Magnetic moments of Ca2YFe3O8 (P4/mmm)

The starting structure is that of Sr2YFe3O8 (P4/mmm), with Sr replaced by Ca.

Method
VASP relaxed the atoms and the lattice in PBE+U, with PBE PAW potentials (O, Ca_pv, Fe_pv, Y_sv), a 520 eV cutoff, Gaussian smearing of 0.05 eV, U = 5.3 eV on Fe d and 4×4×4 k-points along the computed cell's own vectors. r2SCAN was run once at that geometry, with no U, from the same starting spins. The spins are collinear and spin–orbit coupling is left out, so no moment has an orbital part. An atom's moment is the part within a sphere round it, so the atoms' moments needn't add up to the cell's. In a test, such moments on V to Ni lay typically 0.2 to 0.4 μB from measured ordered moments. In a test, a search of spin orders like the one below ended with antiparallel spins for three in four known antiferromagnets, and with parallel ones for seven in eight ferromagnets.

Computing times, on virtual CPUs of a shared Intel Xeon server
Method | k-points | Work | Runs | Total CPU time
PBE+U (VASP) | 4×4×4 | 1 cell of 28 atoms, relaxed | 8 | 4.2 h
r2SCAN (VASP) | 4×4×4 | 1 cell of 28 atoms, fixed geometry | 1 | 63 min
A total includes any relaxation, mostly from another method's geometry, and further runs for band edges, spin states, other properties or references, whose cells and meshes can differ.

A machine-learned potential finds that the relaxed structure, once disturbed, distorts and gains about 20 meV per atom or more. The PBE+U formation energy is against the pure elements, each relaxed by the same method but with no U on Fe. It includes the fitted corrections of Wang et al. (2021) that the Materials Project uses: −0.687 eV for each O and −2.256 eV for each Fe. In a test on known compounds, such values lay typically 0.05 eV per atom from measured enthalpies, and over 0.18 in one case of ten. It doesn't show whether the crystal is stable against other compounds.

Structure
The crystal is tetragonal (P4/mmm). Its 28-atom cell in POSCAR format:
Ca2YFe3O8
1.0
-3.8433 -3.8433 0
-3.8433 3.8433 0
-3.8433 0 -11.8434
O Ca Fe Y
16 4 6 2
Direct
0.0881 0.0881 0.8238
0.4119 0.4119 0.1762
0.9406 0.4406 0.6187
0.0594 0.5594 0.3813
0.9406 0.9406 0.6187
0.0594 0.0594 0.3813
0.75 0.25 0
0.75 0.75 0
0.5881 0.5881 0.8238
0.9119 0.9119 0.1762
0.4406 0.9406 0.6187
0.5594 0.0594 0.3813
0.4406 0.4406 0.6187
0.5594 0.5594 0.3813
0.25 0.75 0
0.25 0.25 0
0.5697 0.0697 0.8607
0.9303 0.4303 0.1393
0.0697 0.5697 0.8607
0.4303 0.9303 0.1393
0.1672 0.1672 0.6656
0.3328 0.3328 0.3344
0 0 0
0.6672 0.6672 0.6656
0.8328 0.8328 0.3344
0.5 0.5 0
0.75 0.25 0.5
0.25 0.75 0.5

Spin moments in μB, in the same order of atoms:
PBE+U: 0.10 −0.10 0.00 0.00 0.00 0.00 0.00 0.00 −0.10 0.10 0.00 0.00 0.00 0.00 0.00 0.00 0.00 0.00 0.00 0.00 4.15 −4.15 −4.17 −4.15 4.15 4.17 0.00 0.00
r2SCAN: 0.13 −0.13 0.00 0.00 0.00 0.00 0.00 0.00 −0.13 0.13 0.00 0.00 0.00 0.00 0.00 0.00 0.00 0.00 0.00 0.00 3.89 −3.89 −3.93 −3.89 3.89 3.93 0.00 0.00

Results
Property | Method and value
Net spin moment of the 28-atom cell | PBE+U gives 0.00 μB, r2SCAN gives 0.00 μB
Formation energy | PBE+U gives −2.561 eV/atom
Volume | PBE+U gives 12.50 Å³ per atom

In PBE+U the state given has antiparallel spins that cancel, and a gap at the computed k-points. Its spins started with sizes of 5 μB on Fe. The cell was doubled to hold this order. The crystal was first relaxed from a start with parallel spins, and two other patterns of signs were then tried at that geometry. The lower lay 247 meV per atom of Fe below the first state, so it was relaxed in its turn and is the one given. The first had parallel spins, with a net moment of 29.89 μB for this cell. An order that wasn't tried may lie lower. The relaxation kept the symmetry of the atoms and their starting spins. Any distortions of under 0.02 Å were then averaged out.